Relaxed structures: CdHg3Se3Te

In CdHg3Se3Te, one Hg atom in 12 was replaced by Zn or Bi. All runs used one cell of 32 atoms, in which the atoms and the lattice relaxed.

CdHg3Se3Te (R3m), relaxed in r2SCAN+D4:
{"group": "R3m", "cell": {"a": 8.823, "c": 10.851}, "sites": [["Cd", "3a", 0, 0, 0.0151], ["Hg", "9b", 0.0056, 0.5028, 0.9945], ["Se", "9b", 0.1671, 0.3342, 0.0818], ["Te", "3a", 0, 0, 0.7559]]}

CdHg3Se3Te (R3m), relaxed in PBEsol0:
{"group": "R3m", "cell": {"a": 8.738, "c": 10.708}, "sites": [["Cd", "3a", 0, 0, 0.0132], ["Hg", "9b", 0.0063, 0.5031, 0.9956], ["Se", "9b", 0.1671, 0.3342, 0.0819], ["Te", "3a", 0, 0, 0.754]]}

Zn substituting for Hg in CdHg3Se3Te (R3m), 1 in 12, relaxed in r2SCAN:
32
Lattice="0 -10.2147 -3.6052 -8.7917 -5.1084 3.6081 -8.7917 5.1084 -3.6081" pbc="T T T"
Cd -8.792 -5.073 -7.025
Se -8.792 -2.561 -6.143
Hg -10.933 -6.288 -3.651
Hg -6.65 -6.288 -3.651
Zn -8.792 -2.649 -3.665
Cd -8.792 -10.222 -3.495
Cd -13.146 -2.546 -3.467
Cd -4.437 -2.546 -3.467
Se -10.848 -3.742 -2.78
Se -6.735 -3.742 -2.78
Se -10.984 -11.491 -2.683
Se -6.599 -11.491 -2.683
Te -13.157 -7.669 -2.67
Se -8.792 -7.669 -2.745
Te -4.426 -7.669 -2.67
Se -2.218 -3.824 -2.716
Te -8.792 -0.181 -2.707
Hg -8.792 -7.733 -0.075
Hg -10.986 -3.773 -0.079
Hg -6.597 -3.773 -0.079
Hg -13.188 -0.069 -0.077
Hg -4.395 -0.069 -0.077
Hg -10.931 -11.476 0.013
Hg -6.652 -11.476 0.013
Hg -15.389 -3.836 -0.03
Hg -2.194 -3.836 -0.03
Se -6.574 -8.933 0.893
Se -13.166 -5.093 0.857
Se -4.417 -5.093 0.857
Se -15.388 -1.3 0.881
Se -2.195 -1.3 0.881
Te -8.792 -5.132 0.974

Zn substituting for Hg in CdHg3Se3Te (R3m), 1 in 12, relaxed in PBEsol:
32
Lattice="0 -10.1228 -3.5729 -8.7228 -5.0626 3.5764 -8.7228 5.0626 -3.5764" pbc="T T T"
Cd -8.723 -5.026 -6.969
Se -8.723 -2.532 -6.095
Hg -10.84 -6.238 -3.621
Hg -6.606 -6.238 -3.621
Zn -8.723 -2.623 -3.628
Cd -8.723 -10.131 -3.47
Cd -13.043 -2.521 -3.44
Cd -4.403 -2.521 -3.44
Se -10.768 -3.713 -2.753
Se -6.677 -3.713 -2.753
Se -10.899 -11.389 -2.662
Se -6.547 -11.389 -2.662
Se -8.723 -7.601 -2.713
Te -8.723 -0.173 -2.685
Te -13.054 -7.594 -2.646
Te -4.391 -7.594 -2.646
Hg -8.723 -7.661 -0.062
Hg -10.909 -3.744 -0.079
Hg -6.537 -3.744 -0.079
Hg -13.085 -0.067 -0.063
Hg -4.361 -0.067 -0.063
Hg -10.842 -11.374 0.008
Hg -6.603 -11.374 0.008
Hg -15.26 -3.804 -0.033
Hg -2.186 -3.804 -0.033
Se -10.923 -8.853 0.882
Se -6.523 -8.853 0.882
Se -13.064 -5.045 0.857
Se -4.382 -5.045 0.857
Se -15.268 -1.29 0.871
Se -2.177 -1.29 0.871
Te -8.723 -5.08 0.965

Zn substituting for Hg in CdHg3Se3Te (R3m), 1 in 12, relaxed in r2SCAN+D4:
32
Lattice="0 -10.1755 -3.5941 -8.7497 -5.0878 3.5942 -8.7497 5.0878 -3.5942" pbc="T T T"
Cd -8.75 -5.051 -6.995
Se -8.75 -2.548 -6.119
Zn -8.75 -2.636 -3.652
Hg -10.886 -6.265 -3.643
Hg -6.614 -6.265 -3.643
Cd -8.75 -10.179 -3.478
Cd -13.085 -2.535 -3.447
Cd -4.415 -2.535 -3.447
Se -10.795 -3.729 -2.772
Se -6.704 -3.729 -2.772
Se -10.933 -11.45 -2.676
Se -6.566 -11.45 -2.676
Te -13.095 -7.641 -2.655
Se -8.75 -7.636 -2.738
Te -4.405 -7.641 -2.655
Te -8.75 -0.184 -2.69
Hg -8.75 -7.699 -0.079
Hg -10.932 -3.761 -0.085
Hg -6.567 -3.761 -0.085
Hg -13.124 -0.065 -0.079
Hg -4.376 -0.065 -0.079
Hg -10.879 -11.434 0.005
Hg -6.62 -11.434 0.005
Hg -15.32 -3.821 -0.034
Hg -2.179 -3.821 -0.034
Se -10.955 -8.901 0.886
Se -6.544 -8.901 0.886
Se -13.104 -5.07 0.851
Se -4.395 -5.07 0.851
Se -15.313 -1.296 0.876
Se -2.186 -1.296 0.876
Te -8.75 -5.112 0.977

Zn substituting for Hg in CdHg3Se3Te (R3m), 1 in 12, relaxed in HSE06:
32
Lattice="0 -10.1936 -3.6112 -8.8204 -5.0905 3.5933 -8.8204 5.0905 -3.5933" pbc="T T T"
Cd -8.82 -5.075 -7.033
Se -8.82 -2.555 -6.156
Zn -8.82 -2.65 -3.657
Hg -10.967 -6.29 -3.646
Hg -6.673 -6.29 -3.646
Cd -8.82 -10.207 -3.514
Cd -13.191 -2.547 -3.474
Cd -4.449 -2.547 -3.474
Se -10.897 -3.748 -2.768
Se -6.743 -3.748 -2.768
Se -11.025 -11.463 -2.698
Se -6.616 -11.463 -2.698
Se -8.82 -7.652 -2.746
Te -13.205 -7.646 -2.684
Te -4.436 -7.646 -2.684
Te -8.82 -0.166 -2.714
Hg -8.82 -7.706 -0.076
Hg -11.028 -3.768 -0.067
Hg -6.612 -3.768 -0.067
Hg -13.235 -0.062 -0.063
Hg -4.406 -0.062 -0.063
Hg -10.972 -11.446 -0.002
Hg -6.669 -11.446 -0.002
Hg -15.433 -3.829 -0.032
Hg -2.208 -3.829 -0.032
Se -11.04 -8.907 0.876
Se -6.6 -8.907 0.876
Se -13.213 -5.078 0.855
Te -8.82 -5.11 0.95
Se -4.428 -5.078 0.855
Se -15.437 -1.293 0.879
Se -2.203 -1.293 0.879

Zn substituting for Hg in CdHg3Se3Te (R3m), 1 in 12, relaxed in PBEsol0:
32
Lattice="0 -10.0514 -3.5653 -8.7018 -5.0169 3.5405 -8.7018 5.0169 -3.5405" pbc="T T T"
Cd -8.702 -5.005 -6.935
Se -8.702 -2.519 -6.069
Hg -10.819 -6.201 -3.598
Hg -6.585 -6.201 -3.598
Zn -8.702 -2.611 -3.604
Cd -8.702 -10.062 -3.468
Cd -13.014 -2.513 -3.423
Cd -4.389 -2.513 -3.423
Se -10.876 -11.306 -2.667
Se -6.527 -11.306 -2.667
Se -8.702 -7.542 -2.71
Se -10.749 -3.696 -2.733
Se -6.654 -3.696 -2.733
Te -8.702 -0.166 -2.673
Te -13.027 -7.538 -2.647
Te -4.377 -7.538 -2.647
Hg -8.702 -7.599 -0.074
Hg -10.885 -3.719 -0.075
Hg -6.519 -3.719 -0.075
Hg -13.055 -0.063 -0.058
Hg -4.349 -0.063 -0.058
Hg -10.819 -11.287 -0.012
Hg -6.584 -11.287 -0.012
Hg -15.224 -3.773 -0.035
Hg -2.18 -3.773 -0.035
Se -13.036 -5.004 0.841
Se -4.368 -5.004 0.841
Se -10.892 -8.784 0.859
Se -6.512 -8.784 0.859
Te -8.702 -5.036 0.937
Se -15.229 -1.275 0.865
Se -2.175 -1.275 0.865

Bi substituting for Hg in CdHg3Se3Te (R3m), 1 in 12, relaxed in r2SCAN:
32
Lattice="0 -10.2245 -3.5998 -8.9446 -5.1442 3.69 -8.9446 5.1442 -3.69" pbc="T T T"
Cd -8.945 -5.055 -7.195
Se -11.129 -6.365 -6.36
Se -6.76 -6.365 -6.36
Bi -8.945 -2.912 -3.759
Hg -11.194 -6.426 -3.665
Hg -6.696 -6.426 -3.665
Cd -8.945 -10.267 -3.523
Cd -13.48 -2.494 -3.498
Cd -4.409 -2.494 -3.498
Se -8.945 -7.686 -2.799
Te -8.945 -0.105 -2.801
Se -11.201 -11.437 -2.707
Se -6.688 -11.437 -2.707
Se -13.402 0.035 -2.708
Se -4.487 0.035 -2.708
Te -13.47 -7.678 -2.631
Te -4.42 -7.678 -2.631
Se -11.376 -3.891 -2.599
Se -6.513 -3.891 -2.599
Hg -8.945 -7.735 -0.138
Hg -11.211 -11.385 -0.023
Hg -6.678 -11.385 -0.023
Hg -15.574 -3.812 -0.046
Hg -2.315 -3.812 -0.046
Hg -13.497 -0.082 -0.027
Hg -4.392 -0.082 -0.027
Hg -11.246 -3.778 0.142
Hg -6.643 -3.778 0.142
Se -8.945 -12.723 0.798
Se -11.139 -8.895 0.95
Se -6.75 -8.895 0.95
Te -8.945 -5.142 0.965

Bi substituting for Hg in CdHg3Se3Te (R3m), 1 in 12, relaxed in PBEsol:
32
Lattice="0 -10.1444 -3.5688 -8.867 -5.1021 3.6529 -8.867 5.1021 -3.6529" pbc="T T T"
Cd -8.867 -5.026 -7.12
Bi -8.867 -2.864 -3.712
Hg -11.074 -6.369 -3.639
Hg -6.661 -6.369 -3.639
Cd -8.867 -10.18 -3.484
Cd -13.366 -2.472 -3.479
Cd -4.368 -2.472 -3.479
Se -8.867 -7.625 -2.753
Te -8.867 -0.068 -2.758
Se -11.101 -11.358 -2.684
Se -6.633 -11.358 -2.684
Se -13.288 0.033 -2.682
Se -4.446 0.033 -2.682
Se -11.042 3.826 -2.741
Se -6.692 3.826 -2.741
Te -13.34 -7.612 -2.618
Te -4.394 -7.612 -2.618
Se -11.286 -3.869 -2.583
Se -6.448 -3.869 -2.583
Hg -8.867 -7.669 -0.103
Hg -11.106 -11.308 -0.021
Hg -6.628 -11.308 -0.021
Hg -15.434 -3.784 -0.045
Hg -2.3 -3.784 -0.045
Hg -13.363 -0.078 -0.018
Hg -4.371 -0.078 -0.018
Hg -11.152 -3.754 0.119
Hg -6.582 -3.754 0.119
Se -8.867 -12.626 0.777
Se -11.047 -8.833 0.938
Se -6.687 -8.833 0.938
Te -8.867 -5.093 0.961

Bi substituting for Hg in CdHg3Se3Te (R3m), 1 in 12, relaxed in r2SCAN+D4:
32
Lattice="0 -10.1749 -3.5809 -8.9048 -5.122 3.6783 -8.9048 5.122 -3.6783" pbc="T T T"
Cd -8.905 -5.019 -7.163
Se -11.073 -6.334 -6.329
Se -6.736 -6.334 -6.329
Bi -8.905 -2.928 -3.752
Hg -11.154 -6.39 -3.644
Hg -6.656 -6.39 -3.644
Cd -8.905 -10.216 -3.515
Cd -13.422 -2.474 -3.48
Cd -4.388 -2.474 -3.48
Se -8.905 -7.644 -2.799
Te -8.905 -0.127 -2.798
Se -11.151 -11.375 -2.691
Se -6.658 -11.375 -2.691
Se -13.339 0.044 -2.695
Se -4.471 0.044 -2.695
Te -13.416 -7.645 -2.613
Te -4.394 -7.645 -2.613
Se -11.333 -3.872 -2.576
Se -6.477 -3.872 -2.576
Hg -8.905 -7.702 -0.152
Hg -11.164 -11.327 -0.017
Hg -6.646 -11.327 -0.017
Hg -15.515 -3.798 -0.044
Hg -2.294 -3.798 -0.044
Hg -13.443 -0.091 -0.026
Hg -4.367 -0.091 -0.026
Hg -11.194 -3.757 0.152
Hg -6.616 -3.757 0.152
Se -8.905 -12.652 0.792
Se -11.086 -8.847 0.95
Se -6.724 -8.847 0.95
Te -8.905 -5.124 0.965

Bi substituting for Hg in CdHg3Se3Te (R3m), 1 in 12, relaxed in HSE06:
32
Lattice="0 -10.2289 -3.6269 -8.9589 -5.1344 3.6835 -8.9589 5.1344 -3.6835" pbc="T T T"
Cd -8.959 -5.106 -7.22
Bi -8.959 -2.816 -3.756
Hg -11.175 -6.426 -3.697
Hg -6.742 -6.426 -3.697
Cd -8.959 -10.259 -3.505
Cd -13.503 -2.505 -3.524
Cd -4.415 -2.505 -3.524
Se -8.959 -7.679 -2.773
Te -8.959 -0.029 -2.761
Se -11.169 3.841 -2.762
Se -6.749 3.841 -2.762
Se -11.217 -11.464 -2.727
Se -6.701 -11.464 -2.727
Te -13.463 -7.669 -2.669
Te -4.455 -7.669 -2.669
Se -13.429 0.031 -2.716
Se -4.489 0.031 -2.716
Se -11.365 -3.88 -2.632
Se -6.552 -3.88 -2.632
Hg -11.231 -11.414 -0.052
Hg -6.687 -11.414 -0.052
Hg -8.959 -7.743 -0.093
Hg -15.574 -3.808 -0.065
Hg -2.344 -3.808 -0.065
Hg -13.493 -0.073 -0.024
Hg -4.425 -0.073 -0.024
Hg -11.266 -3.791 0.104
Hg -6.652 -3.791 0.104
Se -8.959 -12.739 0.778
Se -11.169 -8.924 0.937
Se -6.749 -8.924 0.937
Te -8.959 -5.128 0.951
